Crystal record: Mn3Rh2O8 (Cmce)

The starting structure is that of Zn3V2O8 (Cmce), with Zn replaced by Mn, and V replaced by Rh.

Method
VASP relaxed the atoms and the lattice in PBE+U, with PBE PAW potentials (O, Mn_pv, Rh_pv), a 520 eV cutoff, Gaussian smearing of 0.05 eV, U = 3.9 eV on Mn d and 4×4×3 k-points along the computed cell's own vectors. r2SCAN was run once at that geometry, with no U, from the same starting spins. The spins are collinear and spin–orbit coupling is left out, so no moment has an orbital part. An atom's moment is the part within a sphere round it, so the atoms' moments needn't add up to the cell's. In a test, such moments on V to Ni lay typically 0.2 to 0.4 μB from measured ordered moments. In a test, a search of spin orders like the one below ended with antiparallel spins for three in four known antiferromagnets, and with parallel ones for seven in eight ferromagnets.

Computing times, on virtual CPUs of a shared server
Method | k-points | Work | Runs | Total CPU time
PBE+U (VASP) | 4×4×3 | 1 cell of 26 atoms, relaxed | 5 | 3.4 h
r2SCAN (VASP) | 4×4×3 | 1 cell of 26 atoms, fixed geometry | 1 | 68 min
A total includes any relaxation, mostly from another method's geometry, and further runs for band edges, spin states, other properties or references, whose cells and meshes can differ.

The atoms moved far, or the cell changed much in shape, as it relaxed. So its bonds may not be those of the starting structure. In a metal, r2SCAN tends to overstate moments. The PBE+U formation energy is against the pure elements, each relaxed by the same method but with no U on Mn. It includes the fitted corrections of Wang et al. (2021) that the Materials Project uses: −0.687 eV for each O and −1.668 eV for each Mn. In a test on known compounds, such values lay typically 0.05 eV per atom from measured enthalpies, and over 0.18 in one case of ten. It doesn't show whether the crystal is stable against other compounds.

Results
Property | Method and value
Net spin moment of the 26-atom cell | PBE+U gives 22.00 μB, r2SCAN gives 22.00 μB
Formation energy | PBE+U gives −1.558 eV/atom
Volume | PBE+U gives 11.51 Å³ per atom

In PBE+U the state given has parallel spins, and no gap or one of under 0.1 eV. Its spins started with sizes of 5 μB on Mn and 1 μB on Rh. The crystal was first relaxed from a start with parallel spins, and two other patterns of signs were then tried at that geometry. The first state is the one given. The nearest other had antiparallel spins that don't cancel, with a net moment of 14.68 μB for this cell, and lay 41 meV per atom of Mn above it. An order that wasn't tried may lie lower. The relaxation kept the symmetry of the atoms and their starting spins. Any distortions of under 0.02 Å were then averaged out.

Structure
The crystal is orthorhombic, Cmce (No. 64), with a = 6.047 Å, b = 13.367 Å, c = 7.403 Å. These and the sites are of the conventional cell, and the computed one has 26 atoms.

Element | Site | Position | Spin moment in PBE+U (μB) | Spin moment in r2SCAN (μB)
O | 16g | 0.2343, 0.1124, 0.0674 | −0.08 | −0.05
O | 8f | 0, 0.4599, 0.2548 | −0.07 | −0.02
O | 8f | 0, 0.2641, 0.2560 | −0.13 | −0.05
Mn | 8e | 1/4, 0.3551, 1/4 | 4.15 | 3.94
Mn | 4a | 0, 0, 0 | 3.77 | 3.46
Rh | 8f | 0, 0.1191, 0.2662 | −0.32 | −0.16